Fe3Co2Ni5 (P2/m)

Fe3Co2Ni5 was modelled from Fe3Pt2Ni5 (P2/m; itself made from NiFe by substitution) by replacing Pt by Co.

How was it computed?
VASP relaxed the cell in PBEsol, with PBE PAW potentials (Fe, Co, Ni), a 450 eV cutoff, Gaussian smearing of 0.1 eV. That geometry also served for r2SCAN (VASP). A copy was also relaxed with the machine-learned potential MACE-MPA-0.

Computing times, on virtual CPUs of a shared Intel Xeon server
Method | k-points | One run
PBEsol (VASP) | 5×12×4 | not given
r2SCAN (VASP) | 5×12×4 | not given
MACE-MPA-0 | n/a | under 1 s on 1 CPU
PBEsol+DMFT (w2dynamics) | 14×6×6 | 27 min on 16 CPUs
One run is the wall time to compute the 10-atom cell from scratch, at fixed geometry with those k-points, plus any analysis of its bands, orbitals and charges, which differs between methods. DMFT's k-points and times are for primitive cells, which can have fewer atoms, and one run covers its bands and all the iterations of its loop.

The density of states is a broadened average over interpolated bands, and can be 20% or more from the value at the Fermi level itself. The spins were started parallel, and another order may lie lower.

Where are the atoms?
data_Fe3Co2Ni5
_symmetry_space_group_name_H-M 'P2/m'
_symmetry_Int_Tables_number 10
_cell_length_a 6.043
_cell_length_b 2.451
_cell_length_c 7.497
_cell_angle_alpha 90
_cell_angle_beta 106.79
_cell_angle_gamma 90
loop_
_atom_site_label
_atom_site_fract_x
_atom_site_fract_y
_atom_site_fract_z
Fe1 0.0989 0 0.8005
Fe2 0.5 0 0
Ni1 0.2018 0.5 0.1023
Ni2 0.5994 0.5 0.3021
Ni3 0 0.5 0.5
Co1 0.2998 0 0.4006

What is known of its stability?
At 0 K, MACE-MPA-0 finds no imaginary vibration in a supercell of 80 atoms.

What does the calculation predict?
Property | Method and value
Formation energy (eV/atom) | PBEsol gives −0.032, MACE-MPA-0 gives −0.035
Spin moment per atom (μB) | PBEsol gives 1.45, r2SCAN gives 1.56
Volume per atom (Å³) | PBEsol gives 10.63, MACE-MPA-0 gives 11.26
Bulk modulus (GPa) | MACE-MPA-0 gives 201
Density of states within 0.4 eV of E_F (states/eV per atom) | PBEsol gives 0.93, r2SCAN gives 0.63

It has no band gap in PBEsol, and the states at the Fermi level are mainly Ni d, Co d and Fe d. Dynamical mean-field theory (PBEsol+DMFT in w2dynamics; U = 7.3 eV and J = 0.88 eV on Co d; U = 6.6 eV and J = 0.82 eV on Fe d; U = 8.5 eV and J = 0.93 eV on Ni d) describes the paramagnet at 600 K. Such results depend on U and J. The paramagnet is a bad metal, in which d electrons of Fe scatter too strongly to form quasiparticles, so it has no mass enhancement. It has unscreened d moments of up to 2.2 μB.